LuInGa2N4 (I-4)

This crystal was derived from YInGa2N4 (I-4; itself made from InAlN2 by substitution) by replacing Y by Lu.

Structure relaxed by r2SCAN in our DFT code. Also run on that structure: the hybrid HSE06 (our DFT code). Relaxed separately: PBEsol (our DFT code) and the machine-learned potential PET-MAD-S 1.6.

Computing times, on virtual CPUs of a shared AMD EPYC server
Method | k-points | One run
r2SCAN (our DFT code) | 7×7×7 | 52 s on 1 CPU
PBEsol (our DFT code) | 7×7×7 | 30 s on 1 CPU
r2SCAN+D3(BJ)-ATM (our DFT code) | 7×7×7 | 34 s on 1 CPU
mBEEF (VASP) | 7×7×7 | not given
HSE06 (our DFT code) | 4×4×4 | 65 s on 1 CPU
DD-r2SCANH (our DFT code) | 4×4×4 | 88 s on 1 CPU
PET-MAD-S 1.6 | n/a | under 1 s on 1 CPU
One run is the wall time to compute the 8-atom cell from scratch, at fixed geometry with those k-points, plus any analysis of its bands, orbitals and charges, which differs between methods. One run of DD-r2SCANH (our DFT code) leaves out the run for its permittivity.

Property | r2SCAN | HSE06 | PBEsol | PET-MAD-S 1.6
Band gap (eV) | 1.84 | 2.59 | 1.45 | n/a
Formation energy (eV/atom) | −0.732 | n/a | −0.635 | −0.754
Volume per atom (Å³) | 13.56 | n/a | 13.48 | 13.48
Mean static permittivity | 11.0 | n/a | 11.7 | n/a
Bulk modulus (GPa) | n/a | n/a | 155 | 156
Harmonic-mean electron mass (m_e) | 0.207 | n/a | 0.194 | n/a
Harmonic-mean hole mass (m_e) | 1.56 | n/a | 1.52 | n/a
Mean electronic permittivity | 6.18 | n/a | 6.82 | n/a
Shear modulus (GPa) | n/a | n/a | 58 | 63
Debye temperature from elasticity (K) | n/a | n/a | 390 | 406
Highest TO phonon at Γ (cm⁻¹) | 638 | n/a | 623 | 647

In r2SCAN the gap is indirect; the valence edge is mainly N p.

At 0 K, r2SCAN finds no imaginary vibration at the zone centre.

{"space_group": "I-4 (No. 82)", "abc_angstrom": [4.824, 4.824, 9.324], "angles": [90, 90, 90], "sites": [["N", "8g", 0.2122, 0.2511, 0.1246], ["Ga", "2c", 0, 0.5, 0.25], ["Ga", "2a", 0, 0, 0], ["Lu", "2d", 0.5, 0, 0.25], ["In", "2b", 0, 0, 0.5]]}

Lu has 4 N at 2.18 Å; In has 4 N at 2.17 Å; Ga has 4 N at 1.96 to 1.97 Å.